Relaxed structures: Ga2Al4P3As3

In Ga2Al4P3As3, every Ga atom was replaced by B or In. Each began in the structure of Ga2Al4P3As3, and the atoms and the lattice relaxed within its symmetry.

Ga2Al4P3As3 (P3m1), relaxed in mBEEF (VASP):
{"group": "P3m1", "cell": {"a": 3.932, "c": 19.407}, "sites": [["Al", "1b", "1/3", "2/3", 0.6656], ["Al", "1b", "1/3", "2/3", 0.9991], ["Al", "1c", "2/3", "1/3", 0.1702], ["Al", "1c", "2/3", "1/3", 0.5039], ["As", "1b", "1/3", "2/3", 0.1256], ["As", "1b", "1/3", "2/3", 0.4604], ["As", "1c", "2/3", "1/3", 0.9558], ["Ga", "1b", "1/3", "2/3", 0.3342], ["Ga", "1c", "2/3", "1/3", 0.8296], ["P", "1b", "1/3", "2/3", 0.7884], ["P", "1c", "2/3", "1/3", 0.293], ["P", "1c", "2/3", "1/3", 0.6261]]}

B2Al4P3As3 (P3m1), relaxed in PBEsol (our DFT code):
{"group": "P3m1", "cell": {"a": 3.694, "c": 18.804}, "sites": [["Al", "1b", "1/3", "2/3", 0.6726], ["Al", "1b", "1/3", "2/3", 0.9952], ["Al", "1c", "2/3", "1/3", 0.1776], ["Al", "1c", "2/3", "1/3", 0.5001], ["As", "1b", "1/3", "2/3", 0.1239], ["As", "1b", "1/3", "2/3", 0.4463], ["As", "1c", "2/3", "1/3", 0.9415], ["B", "1b", "1/3", "2/3", 0.3356], ["B", "1c", "2/3", "1/3", 0.8308], ["P", "1b", "1/3", "2/3", 0.7992], ["P", "1c", "2/3", "1/3", 0.3041], ["P", "1c", "2/3", "1/3", 0.6249]]}

B2Al4P3As3 (P3m1), relaxed in LDA (VASP):
{"group": "P3m1", "cell": {"a": 3.675, "c": 18.719}, "sites": [["Al", "1b", "1/3", "2/3", 0.6726], ["Al", "1b", "1/3", "2/3", 0.9953], ["Al", "1c", "2/3", "1/3", 0.1776], ["Al", "1c", "2/3", "1/3", 0.5002], ["As", "1b", "1/3", "2/3", 0.1239], ["As", "1b", "1/3", "2/3", 0.4464], ["As", "1c", "2/3", "1/3", 0.9416], ["B", "1b", "1/3", "2/3", 0.3355], ["B", "1c", "2/3", "1/3", 0.8307], ["P", "1b", "1/3", "2/3", 0.7992], ["P", "1c", "2/3", "1/3", 0.3041], ["P", "1c", "2/3", "1/3", 0.6249]]}

B2Al4P3As3 (P3m1), relaxed in r2SCAN+D4 (our DFT code):
{"group": "P3m1", "cell": {"a": 3.702, "c": 18.747}, "sites": [["Al", "1b", "1/3", "2/3", 0.672], ["Al", "1b", "1/3", "2/3", 0.9952], ["Al", "1c", "2/3", "1/3", 0.1768], ["Al", "1c", "2/3", "1/3", 0.4999], ["As", "1b", "1/3", "2/3", 0.1241], ["As", "1b", "1/3", "2/3", 0.4471], ["As", "1c", "2/3", "1/3", 0.9425], ["B", "1b", "1/3", "2/3", 0.3359], ["B", "1c", "2/3", "1/3", 0.8313], ["P", "1b", "1/3", "2/3", 0.7988], ["P", "1c", "2/3", "1/3", 0.3034], ["P", "1c", "2/3", "1/3", 0.625]]}

B2Al4P3As3 (P3m1), relaxed in mBEEF (VASP):
{"group": "P3m1", "cell": {"a": 3.709, "c": 18.723}, "sites": [["Al", "1b", "1/3", "2/3", 0.6717], ["Al", "1b", "1/3", "2/3", 0.9949], ["Al", "1c", "2/3", "1/3", 0.1767], ["Al", "1c", "2/3", "1/3", 0.4998], ["As", "1b", "1/3", "2/3", 0.1243], ["As", "1b", "1/3", "2/3", 0.4474], ["As", "1c", "2/3", "1/3", 0.9426], ["B", "1b", "1/3", "2/3", 0.3361], ["B", "1c", "2/3", "1/3", 0.8313], ["P", "1b", "1/3", "2/3", 0.7987], ["P", "1c", "2/3", "1/3", 0.3035], ["P", "1c", "2/3", "1/3", 0.6251]]}

In2Al4P3As3 (P3m1), relaxed in r2SCAN (our DFT code):
{"group": "P3m1", "cell": {"a": 4.035, "c": 19.921}, "sites": [["Al", "1b", "1/3", "2/3", 0.0024], ["Al", "1b", "1/3", "2/3", 0.6631], ["Al", "1c", "2/3", "1/3", 0.1674], ["Al", "1c", "2/3", "1/3", 0.5069], ["As", "1b", "1/3", "2/3", 0.1263], ["As", "1b", "1/3", "2/3", 0.4661], ["As", "1c", "2/3", "1/3", 0.9619], ["In", "1b", "1/3", "2/3", 0.3337], ["In", "1c", "2/3", "1/3", 0.8295], ["P", "1b", "1/3", "2/3", 0.782], ["P", "1c", "2/3", "1/3", 0.2862], ["P", "1c", "2/3", "1/3", 0.6266]]}

In2Al4P3As3 (P3m1), relaxed in PBEsol (our DFT code):
{"group": "P3m1", "cell": {"a": 4.027, "c": 19.857}, "sites": [["Al", "1b", "1/3", "2/3", 0.0022], ["Al", "1b", "1/3", "2/3", 0.6629], ["Al", "1c", "2/3", "1/3", 0.1675], ["Al", "1c", "2/3", "1/3", 0.507], ["As", "1b", "1/3", "2/3", 0.1263], ["As", "1b", "1/3", "2/3", 0.466], ["As", "1c", "2/3", "1/3", 0.9615], ["In", "1b", "1/3", "2/3", 0.3338], ["In", "1c", "2/3", "1/3", 0.8292], ["P", "1b", "1/3", "2/3", 0.7821], ["P", "1c", "2/3", "1/3", 0.2866], ["P", "1c", "2/3", "1/3", 0.6268]]}

In2Al4P3As3 (P3m1), relaxed in LDA (VASP):
{"group": "P3m1", "cell": {"a": 4.002, "c": 19.741}, "sites": [["Al", "1b", "1/3", "2/3", 0.0021], ["Al", "1b", "1/3", "2/3", 0.663], ["Al", "1c", "2/3", "1/3", 0.1676], ["Al", "1c", "2/3", "1/3", 0.5068], ["As", "1b", "1/3", "2/3", 0.1263], ["As", "1b", "1/3", "2/3", 0.4658], ["As", "1c", "2/3", "1/3", 0.9614], ["In", "1b", "1/3", "2/3", 0.3338], ["In", "1c", "2/3", "1/3", 0.8293], ["P", "1b", "1/3", "2/3", 0.7823], ["P", "1c", "2/3", "1/3", 0.2868], ["P", "1c", "2/3", "1/3", 0.6268]]}

In2Al4P3As3 (P3m1), relaxed in r2SCAN+D4 (our DFT code):
{"group": "P3m1", "cell": {"a": 4.021, "c": 19.859}, "sites": [["Al", "1b", "1/3", "2/3", 0.0024], ["Al", "1b", "1/3", "2/3", 0.663], ["Al", "1c", "2/3", "1/3", 0.1673], ["Al", "1c", "2/3", "1/3", 0.5069], ["As", "1b", "1/3", "2/3", 0.1263], ["As", "1b", "1/3", "2/3", 0.4661], ["As", "1c", "2/3", "1/3", 0.9619], ["In", "1b", "1/3", "2/3", 0.3338], ["In", "1c", "2/3", "1/3", 0.8296], ["P", "1b", "1/3", "2/3", 0.7819], ["P", "1c", "2/3", "1/3", 0.2862], ["P", "1c", "2/3", "1/3", 0.6266]]}

In2Al4P3As3 (P3m1), relaxed in mBEEF (VASP):
{"group": "P3m1", "cell": {"a": 4.032, "c": 19.906}, "sites": [["Al", "1b", "1/3", "2/3", 0.0024], ["Al", "1b", "1/3", "2/3", 0.663], ["Al", "1c", "2/3", "1/3", 0.1673], ["Al", "1c", "2/3", "1/3", 0.5071], ["As", "1b", "1/3", "2/3", 0.1262], ["As", "1b", "1/3", "2/3", 0.4662], ["As", "1c", "2/3", "1/3", 0.962], ["In", "1b", "1/3", "2/3", 0.3338], ["In", "1c", "2/3", "1/3", 0.8296], ["P", "1b", "1/3", "2/3", 0.7819], ["P", "1c", "2/3", "1/3", 0.2861], ["P", "1c", "2/3", "1/3", 0.6265]]}

In2Al4P3As3 (P3m1), held on the lattice of Ga2Al4P3As3, relaxed in r2SCAN (our DFT code):
{"group": "P3m1", "cell": {"a": 3.929, "c": 19.417}, "sites": [["Al", "1b", "1/3", "2/3", 0.0024], ["Al", "1b", "1/3", "2/3", 0.6625], ["Al", "1c", "2/3", "1/3", 0.167], ["Al", "1c", "2/3", "1/3", 0.507], ["As", "1b", "1/3", "2/3", 0.1261], ["As", "1b", "1/3", "2/3", 0.4662], ["As", "1c", "2/3", "1/3", 0.962], ["In", "1b", "1/3", "2/3", 0.3343], ["In", "1c", "2/3", "1/3", 0.8301], ["P", "1b", "1/3", "2/3", 0.7816], ["P", "1c", "2/3", "1/3", 0.2859], ["P", "1c", "2/3", "1/3", 0.6268]]}

In2Al4P3As3 (P3m1), held on the lattice of Ga2Al4P3As3, relaxed in PBEsol (our DFT code):
{"group": "P3m1", "cell": {"a": 3.923, "c": 19.385}, "sites": [["Al", "1b", "1/3", "2/3", 0.0022], ["Al", "1b", "1/3", "2/3", 0.6624], ["Al", "1c", "2/3", "1/3", 0.1671], ["Al", "1c", "2/3", "1/3", 0.5071], ["As", "1b", "1/3", "2/3", 0.1261], ["As", "1b", "1/3", "2/3", 0.4662], ["As", "1c", "2/3", "1/3", 0.9616], ["In", "1b", "1/3", "2/3", 0.3344], ["In", "1c", "2/3", "1/3", 0.8299], ["P", "1b", "1/3", "2/3", 0.7817], ["P", "1c", "2/3", "1/3", 0.2863], ["P", "1c", "2/3", "1/3", 0.627]]}

In2Al4P3As3 (P3m1), held on the lattice of Ga2Al4P3As3, relaxed in LDA (VASP):
{"group": "P3m1", "cell": {"a": 3.899, "c": 19.279}, "sites": [["Al", "1b", "1/3", "2/3", 0.0021], ["Al", "1b", "1/3", "2/3", 0.6625], ["Al", "1c", "2/3", "1/3", 0.1673], ["Al", "1c", "2/3", "1/3", 0.507], ["As", "1b", "1/3", "2/3", 0.126], ["As", "1b", "1/3", "2/3", 0.4659], ["As", "1c", "2/3", "1/3", 0.9614], ["In", "1b", "1/3", "2/3", 0.3345], ["In", "1c", "2/3", "1/3", 0.8299], ["P", "1b", "1/3", "2/3", 0.7819], ["P", "1c", "2/3", "1/3", 0.2865], ["P", "1c", "2/3", "1/3", 0.627]]}

In2Al4P3As3 (P3m1), held on the lattice of Ga2Al4P3As3, relaxed in r2SCAN+D4 (our DFT code):
{"group": "P3m1", "cell": {"a": 3.915, "c": 19.352}, "sites": [["Al", "1b", "1/3", "2/3", 0.0024], ["Al", "1b", "1/3", "2/3", 0.6625], ["Al", "1c", "2/3", "1/3", 0.1669], ["Al", "1c", "2/3", "1/3", 0.507], ["As", "1b", "1/3", "2/3", 0.126], ["As", "1b", "1/3", "2/3", 0.4663], ["As", "1c", "2/3", "1/3", 0.9621], ["In", "1b", "1/3", "2/3", 0.3344], ["In", "1c", "2/3", "1/3", 0.8302], ["P", "1b", "1/3", "2/3", 0.7816], ["P", "1c", "2/3", "1/3", 0.2859], ["P", "1c", "2/3", "1/3", 0.6268]]}

In2Al4P3As3 (P3m1), held on the lattice of Ga2Al4P3As3, relaxed in mBEEF (VASP):
{"group": "P3m1", "cell": {"a": 3.932, "c": 19.411}, "sites": [["Al", "1b", "1/3", "2/3", 0.0023], ["Al", "1b", "1/3", "2/3", 0.6626], ["Al", "1c", "2/3", "1/3", 0.1672], ["Al", "1c", "2/3", "1/3", 0.5071], ["As", "1b", "1/3", "2/3", 0.1261], ["As", "1b", "1/3", "2/3", 0.4664], ["As", "1c", "2/3", "1/3", 0.962], ["In", "1b", "1/3", "2/3", 0.3342], ["In", "1c", "2/3", "1/3", 0.8298], ["P", "1b", "1/3", "2/3", 0.7816], ["P", "1c", "2/3", "1/3", 0.286], ["P", "1c", "2/3", "1/3", 0.6268]]}
